Relaxed structures: HfNbW2C3

One point defect at a time was put into HfNbW2C3: Nb vacancy; W vacancy (6-fold site); C interstitial. The perfect cell has 28 atoms. Its lattice was held, and the atoms relaxed.

HfNbW2C3 (R3m), relaxed in r2SCAN:
{"group": "R3m", "cell": {"a": 3.134, "c": 30.21}, "sites": [["C", "3a", 0, 0, 0.0052], ["C", "3a", 0, 0, 0.2456], ["C", "3a", 0, 0, 0.7552], ["Hf", "3a", 0, 0, 0.6227], ["Nb", "3a", 0, 0, 0.8706], ["W", "3a", 0, 0, 0.1212], ["W", "3a", 0, 0, 0.3795]]}

A neutral Nb vacancy in HfNbW2C3 (R3m), 28-atom cell, relaxed in r2SCAN:
{"group": "R3m", "cell": {"a": 6.268, "c": 30.21}, "sites": [["C", "3a", 0, 0, 0.2346], ["C", "3a", 0, 0, 0.7566], ["C", "3a", 0, 0, 0.9939], ["C", "9b", 0.167, 0.334, 0.3295], ["C", "9b", 0.1678, 0.3356, 0.5805], ["C", "9b", 0.172, 0.344, 0.0879], ["Hf", "3a", 0, 0, 0.3744], ["Hf", "9b", 0.1676, 0.3353, 0.7118], ["Nb", "9b", 0.0141, 0.5071, 0.1283], ["W", "3a", 0, 0, 0.6224], ["W", "3a", 0, 0, 0.8794], ["W", "9b", 0.1741, 0.3481, 0.954], ["W", "9b", 0.1769, 0.3538, 0.2112]]}

A neutral Nb vacancy in HfNbW2C3 (R3m), 28-atom cell, relaxed in PBE:
{"group": "R3m", "cell": {"a": 6.282, "c": 30.314}, "sites": [["C", "3a", 0, 0, 0.006], ["C", "3a", 0, 0, 0.2434], ["C", "3a", 0, 0, 0.7639], ["C", "9b", 0.0005, 0.5002, 0.004], ["C", "9b", 0.0018, 0.5009, 0.7532], ["C", "9b", 0.0096, 0.5048, 0.245], ["Hf", "3a", 0, 0, 0.6257], ["Hf", "9b", 0.0018, 0.5009, 0.6216], ["Nb", "9b", 0.1729, 0.3458, 0.2053], ["W", "3a", 0, 0, 0.1212], ["W", "3a", 0, 0, 0.3774], ["W", "9b", 0.011, 0.5055, 0.3792], ["W", "9b", 0.0187, 0.5094, 0.1222]]}

A neutral W vacancy (6-fold site) in HfNbW2C3 (R3m), 28-atom cell, relaxed in r2SCAN:
{"group": "R3m", "cell": {"a": 6.268, "c": 30.21}, "sites": [["C", "3a", 0, 0, 0.2543], ["C", "3a", 0, 0, 0.4951], ["C", "3a", 0, 0, 0.7446], ["C", "9b", 0.0023, 0.5011, 0.2551], ["C", "9b", 0.0109, 0.5055, 0.4955], ["C", "9b", 0.1706, 0.3412, 0.0786], ["Hf", "3a", 0, 0, 0.8781], ["Hf", "9b", 0.0024, 0.5012, 0.874], ["Nb", "3a", 0, 0, 0.6288], ["Nb", "9b", 0.1675, 0.335, 0.9615], ["W", "3a", 0, 0, 0.3748], ["W", "9b", 0.1713, 0.3426, 0.713], ["W", "9b", 0.173, 0.346, 0.4569]]}

A neutral W vacancy (6-fold site) in HfNbW2C3 (R3m), 28-atom cell, relaxed in PBE:
{"group": "R3m", "cell": {"a": 6.282, "c": 30.314}, "sites": [["C", "3a", 0, 0, 0.2553], ["C", "3a", 0, 0, 0.5049], ["C", "3a", 0, 0, 0.7454], ["C", "9b", 0.0059, 0.5029, 0.2545], ["C", "9b", 0.1677, 0.3353, 0.078], ["C", "9b", 0.1716, 0.3432, 0.8379], ["Hf", "3a", 0, 0, 0.1221], ["Hf", "9b", 0.1678, 0.3357, 0.4593], ["Nb", "3a", 0, 0, 0.3714], ["Nb", "9b", 0.0015, 0.5007, 0.3719], ["W", "3a", 0, 0, 0.6249], ["W", "9b", 0.0084, 0.5042, 0.6206], ["W", "9b", 0.0113, 0.5056, 0.8766]]}

A neutral C interstitial in HfNbW2C3 (R3m), 28-atom cell, relaxed in r2SCAN:
{"group": "R3m", "cell": {"a": 6.268, "c": 30.21}, "sites": [["C", "3a", 0, 0, 0.003], ["C", "3a", 0, 0, 0.2526], ["C", "3a", 0, 0, 0.4938], ["C", "3a", 0, 0, 0.7412], ["C", "9b", 0.0003, 0.5002, 0.2543], ["C", "9b", 0.1667, 0.3335, 0.8297], ["C", "9b", 0.1687, 0.3374, 0.0804], ["Hf", "3a", 0, 0, 0.8772], ["Hf", "9b", 0.1675, 0.335, 0.2095], ["Nb", "3a", 0, 0, 0.6296], ["Nb", "9b", 0.0009, 0.5005, 0.6289], ["W", "3a", 0, 0, 0.1212], ["W", "3a", 0, 0, 0.381], ["W", "9b", 0.1729, 0.3458, 0.7106], ["W", "9b", 0.1801, 0.3602, 0.4546]]}

A neutral C interstitial in HfNbW2C3 (R3m), 28-atom cell, relaxed in PBE:
{"group": "R3m", "cell": {"a": 6.282, "c": 30.314}, "sites": [["C", "3a", 0, 0, 0.2573], ["C", "3a", 0, 0, 0.5063], ["C", "3a", 0, 0, 0.747], ["C", "3a", 0, 0, 0.997], ["C", "9b", 0.0004, 0.5002, 0.5037], ["C", "9b", 0.0028, 0.5014, 0.2532], ["C", "9b", 0.1669, 0.3339, 0.0788], ["Hf", "3a", 0, 0, 0.123], ["Hf", "9b", 0.0013, 0.5007, 0.1237], ["Nb", "3a", 0, 0, 0.3706], ["Nb", "9b", 0.1678, 0.3355, 0.7046], ["W", "3a", 0, 0, 0.6196], ["W", "3a", 0, 0, 0.8783], ["W", "9b", 0.0094, 0.5047, 0.623], ["W", "9b", 0.0229, 0.5114, 0.8786]]}
